Relaxed structures: CdTiO3

In CdTiO3, every Cd atom was replaced by Ca or Fe. Each began in the structure of CdTiO3, and the atoms and the lattice relaxed within its symmetry.

CaTiO3 (Pnma), relaxed in r2SCAN (VASP):
{"group": "Pnma", "cell": {"a": 5.461, "b": 7.64, "c": 5.376}, "sites": [["Ca", "4c", 0.0414, 0.25, 0.4914], ["O", "4c", 0.0184, 0.75, 0.0756], ["O", "8d", 0.2105, 0.5397, 0.7099], ["Ti", "4a", 0, 0, 0]]}

FeTiO3 (Pnma), spin-polarized, not the ground state, unstable to distortion according to a learned potential, relaxed in r2SCAN (VASP):
{"group": "Pnma", "cell": {"a": 5.199, "b": 7.457, "c": 5.183}, "sites": [["Fe", "4c", 0.0389, 0.25, 0.514], ["O", "4c", 0.0666, 0.75, 0.1087], ["O", "8d", 0.1771, 0.5606, 0.6711], ["Ti", "4a", 0, 0, 0]]}

FeTiO3 (Pnma), held on the lattice of CdTiO3, spin-polarized, relaxed in r2SCAN (VASP):
{"group": "Pnma", "cell": {"a": 5.439, "b": 7.641, "c": 5.322}, "sites": [["Fe", "4c", 0.0229, 0.25, 0.5148], ["O", "4c", 0.0587, 0.75, 0.1067], ["O", "8d", 0.1816, 0.5576, 0.6746], ["Ti", "4a", 0, 0, 0]]}

FeTiO3 (Pnma), held on the lattice of CdTiO3, spin-polarized, relaxed in PBEsol (VASP):
{"group": "Pnma", "cell": {"a": 5.42, "b": 7.618, "c": 5.298}, "sites": [["Fe", "4c", 0.0324, 0.25, 0.5158], ["O", "4c", 0.0725, 0.75, 0.1129], ["O", "8d", 0.1781, 0.5598, 0.6696], ["Ti", "4a", 0, 0, 0]]}
